Relaxed structures: BaBi2Al2O7

Biaxial strain was applied to BaBi2Al2O7 in the (0001) plane. Positive strain is tensile. Indices refer to the conventional cell of the ordered crystal (R32). The atoms and the rest of the lattice relaxed, so that the only stress is the imposed one.

BaBi2Al2O7 (R32), relaxed in AM05 (SIESTA):
{"group": "R32", "cell": {"a": 5.544, "c": 24.506}, "sites": [["Al", "6c", 0, 0, 0.4284], ["Ba", "3a", 0, 0, 0], ["Bi", "6c", 0, 0, 0.2164], ["O", "3b", 0, 0, 0.5], ["O", "18f", 0.0113, 0.3876, 0.0702]]}

BaBi2Al2O7 (R32), -1.5% biaxial strain in the (0001) plane, relaxed in HSE06 (our DFT code):
{"group": "R32", "cell": {"a": 5.441, "c": 24.516}, "sites": [["Al", "6c", 0, 0, 0.429], ["Ba", "3a", 0, 0, 0], ["Bi", "6c", 0, 0, 0.2165], ["O", "3b", 0, 0, 0.5], ["O", "18f", 0.008, 0.3902, 0.0715]]}

BaBi2Al2O7 (R32), -1.5% biaxial strain in the (0001) plane, relaxed in PBEsol (our DFT code):
{"group": "R32", "cell": {"a": 5.419, "c": 24.388}, "sites": [["Al", "6c", 0, 0, 0.4283], ["Ba", "3a", 0, 0, 0], ["Bi", "6c", 0, 0, 0.2156], ["O", "3b", 0, 0, 0.5], ["O", "18f", 0.0075, 0.3837, 0.0709]]}

BaBi2Al2O7 (R32), -1.5% biaxial strain in the (0001) plane, relaxed in r2SCAN (our DFT code):
{"group": "R32", "cell": {"a": 5.44, "c": 24.432}, "sites": [["Al", "6c", 0, 0, 0.4287], ["Ba", "3a", 0, 0, 0], ["Bi", "6c", 0, 0, 0.2156], ["O", "3b", 0, 0, 0.5], ["O", "18f", 0.0077, 0.3897, 0.0713]]}

BaBi2Al2O7 (R32), -1.5% biaxial strain in the (0001) plane, relaxed in AM05 (SIESTA):
{"group": "R32", "cell": {"a": 5.461, "c": 24.741}, "sites": [["Al", "6c", 0, 0, 0.4289], ["Ba", "3a", 0, 0, 0], ["Bi", "6c", 0, 0, 0.215], ["O", "3b", 0, 0, 0.5], ["O", "18f", 0.0102, 0.3811, 0.0711]]}

BaBi2Al2O7 (R32), -0.75% biaxial strain in the (0001) plane, relaxed in HSE06 (our DFT code):
{"group": "R32", "cell": {"a": 5.483, "c": 24.394}, "sites": [["Al", "6c", 0, 0, 0.4287], ["Ba", "3a", 0, 0, 0], ["Bi", "6c", 0, 0, 0.2171], ["O", "3b", 0, 0, 0.5], ["O", "18f", 0.0085, 0.3935, 0.071]]}

BaBi2Al2O7 (R32), -0.75% biaxial strain in the (0001) plane, relaxed in PBEsol (our DFT code):
{"group": "R32", "cell": {"a": 5.46, "c": 24.256}, "sites": [["Al", "6c", 0, 0, 0.428], ["Ba", "3a", 0, 0, 0], ["Bi", "6c", 0, 0, 0.2162], ["O", "3b", 0, 0, 0.5], ["O", "18f", 0.0081, 0.387, 0.0704]]}

BaBi2Al2O7 (R32), -0.75% biaxial strain in the (0001) plane, relaxed in r2SCAN (our DFT code):
{"group": "R32", "cell": {"a": 5.481, "c": 24.295}, "sites": [["Al", "6c", 0, 0, 0.4284], ["Ba", "3a", 0, 0, 0], ["Bi", "6c", 0, 0, 0.2162], ["O", "3b", 0, 0, 0.5], ["O", "18f", 0.0082, 0.3931, 0.0708]]}

BaBi2Al2O7 (R32), -0.75% biaxial strain in the (0001) plane, relaxed in AM05 (SIESTA):
{"group": "R32", "cell": {"a": 5.502, "c": 24.619}, "sites": [["Al", "6c", 0, 0, 0.4287], ["Ba", "3a", 0, 0, 0], ["Bi", "6c", 0, 0, 0.2157], ["O", "3b", 0, 0, 0.5], ["O", "18f", 0.0107, 0.3844, 0.0707]]}

BaBi2Al2O7 (R32), +0.75% biaxial strain in the (0001) plane, relaxed in HSE06 (our DFT code):
{"group": "R32", "cell": {"a": 5.566, "c": 24.166}, "sites": [["Al", "6c", 0, 0, 0.4282], ["Ba", "3a", 0, 0, 0], ["Bi", "6c", 0, 0, 0.2182], ["O", "3b", 0, 0, 0.5], ["O", "18f", 0.0095, 0.3998, 0.0703]]}

BaBi2Al2O7 (R32), +0.75% biaxial strain in the (0001) plane, relaxed in PBEsol (our DFT code):
{"group": "R32", "cell": {"a": 5.543, "c": 24.006}, "sites": [["Al", "6c", 0, 0, 0.4274], ["Ba", "3a", 0, 0, 0], ["Bi", "6c", 0, 0, 0.2175], ["O", "3b", 0, 0, 0.5], ["O", "18f", 0.0092, 0.3932, 0.0696]]}

BaBi2Al2O7 (R32), +0.75% biaxial strain in the (0001) plane, relaxed in r2SCAN (our DFT code):
{"group": "R32", "cell": {"a": 5.564, "c": 24.04}, "sites": [["Al", "6c", 0, 0, 0.4278], ["Ba", "3a", 0, 0, 0], ["Bi", "6c", 0, 0, 0.2174], ["O", "3b", 0, 0, 0.5], ["O", "18f", 0.0092, 0.3996, 0.07]]}

BaBi2Al2O7 (R32), +0.75% biaxial strain in the (0001) plane, relaxed in AM05 (SIESTA):
{"group": "R32", "cell": {"a": 5.585, "c": 24.388}, "sites": [["Al", "6c", 0, 0, 0.4281], ["Ba", "3a", 0, 0, 0], ["Bi", "6c", 0, 0, 0.2171], ["O", "3b", 0, 0, 0.5], ["O", "18f", 0.0119, 0.3907, 0.0697]]}

BaBi2Al2O7 (R32), +1.5% biaxial strain in the (0001) plane, relaxed in HSE06 (our DFT code):
{"group": "R32", "cell": {"a": 5.607, "c": 24.062}, "sites": [["Al", "6c", 0, 0, 0.4279], ["Ba", "3a", 0, 0, 0], ["Bi", "6c", 0, 0, 0.2188], ["O", "3b", 0, 0, 0.5], ["O", "18f", 0.01, 0.4028, 0.07]]}

BaBi2Al2O7 (R32), +1.5% biaxial strain in the (0001) plane, relaxed in PBEsol (our DFT code):
{"group": "R32", "cell": {"a": 5.584, "c": 23.891}, "sites": [["Al", "6c", 0, 0, 0.4272], ["Ba", "3a", 0, 0, 0], ["Bi", "6c", 0, 0, 0.2181], ["O", "3b", 0, 0, 0.5], ["O", "18f", 0.0098, 0.3961, 0.0692]]}

BaBi2Al2O7 (R32), +1.5% biaxial strain in the (0001) plane, relaxed in r2SCAN (our DFT code):
{"group": "R32", "cell": {"a": 5.606, "c": 23.922}, "sites": [["Al", "6c", 0, 0, 0.4275], ["Ba", "3a", 0, 0, 0], ["Bi", "6c", 0, 0, 0.218], ["O", "3b", 0, 0, 0.5], ["O", "18f", 0.0097, 0.4027, 0.0696]]}

BaBi2Al2O7 (R32), +1.5% biaxial strain in the (0001) plane, relaxed in AM05 (SIESTA):
{"group": "R32", "cell": {"a": 5.627, "c": 24.281}, "sites": [["Al", "6c", 0, 0, 0.4279], ["Ba", "3a", 0, 0, 0], ["Bi", "6c", 0, 0, 0.2178], ["O", "3b", 0, 0, 0.5], ["O", "18f", 0.0125, 0.3937, 0.0693]]}

BaBi2Al2O7 (R32), +1.5% biaxial strain in the (0001) plane, other dimensions held, relaxed in HSE06 (our DFT code):
{"group": "R32", "cell": {"a": 5.607, "c": 24.278}, "sites": [["Al", "6c", 0, 0, 0.4284], ["Ba", "3a", 0, 0, 0], ["Bi", "6c", 0, 0, 0.219], ["O", "3b", 0, 0, 0.5], ["O", "18f", 0.0105, 0.4027, 0.0703]]}

BaBi2Al2O7 (R32), +1.5% biaxial strain in the (0001) plane, other dimensions held, relaxed in PBEsol (our DFT code):
{"group": "R32", "cell": {"a": 5.584, "c": 24.128}, "sites": [["Al", "6c", 0, 0, 0.4277], ["Ba", "3a", 0, 0, 0], ["Bi", "6c", 0, 0, 0.2184], ["O", "3b", 0, 0, 0.5], ["O", "18f", 0.0104, 0.3959, 0.0696]]}

BaBi2Al2O7 (R32), +1.5% biaxial strain in the (0001) plane, other dimensions held, relaxed in r2SCAN (our DFT code):
{"group": "R32", "cell": {"a": 5.606, "c": 24.164}, "sites": [["Al", "6c", 0, 0, 0.428], ["Ba", "3a", 0, 0, 0], ["Bi", "6c", 0, 0, 0.2182], ["O", "3b", 0, 0, 0.5], ["O", "18f", 0.0103, 0.4024, 0.07]]}

BaBi2Al2O7 (R32), +1.5% biaxial strain in the (0001) plane, other dimensions held, relaxed in AM05 (SIESTA):
{"group": "R32", "cell": {"a": 5.627, "c": 24.506}, "sites": [["Al", "6c", 0, 0, 0.4284], ["Ba", "3a", 0, 0, 0], ["Bi", "6c", 0, 0, 0.218], ["O", "3b", 0, 0, 0.5], ["O", "18f", 0.0131, 0.3934, 0.0697]]}
